Relaxed structures: InSb

A uniaxial stress strained InSb along [110]. Positive strain is tensile. The atoms and the rest of the lattice relaxed, so that the only stress is the imposed one.

InSb (F-43m), -2% uniaxial strain along [110], relaxed in PBE (VASP):
{"group": "Imm2", "cell": {"a": 4.598, "b": 4.696, "c": 6.702}, "sites": [["In", "2a", 0, 0, 0.0017], ["Sb", "2b", 0, 0.5, 0.2483]]}

InSb (F-43m), -1% uniaxial strain along [110], relaxed in PBE (VASP):
{"group": "Imm2", "cell": {"a": 4.645, "b": 4.695, "c": 6.668}, "sites": [["In", "2a", 0, 0, 0.0009], ["Sb", "2b", 0, 0.5, 0.2491]]}

InSb (F-43m), +1% uniaxial strain along [110], relaxed in PBE (VASP):
{"group": "Imm2", "cell": {"a": 4.692, "b": 4.739, "c": 6.601}, "sites": [["In", "2a", 0, 0, 0.0008], ["Sb", "2b", 0, 0.5, 0.2492]]}

InSb (F-43m), +2% uniaxial strain along [110], relaxed in PBE (VASP):
{"group": "Imm2", "cell": {"a": 4.692, "b": 4.786, "c": 6.565}, "sites": [["In", "2a", 0, 0, 0.0015], ["Sb", "2b", 0, 0.5, 0.2485]]}

InSb (F-43m), +2% uniaxial strain along [110], other dimensions held, relaxed in PBE (VASP):
{"group": "Imm2", "cell": {"a": 4.692, "b": 4.786, "c": 6.636}, "sites": [["In", "2a", 0, 0, 0.0015], ["Sb", "2b", 0, 0.5, 0.2485]]}
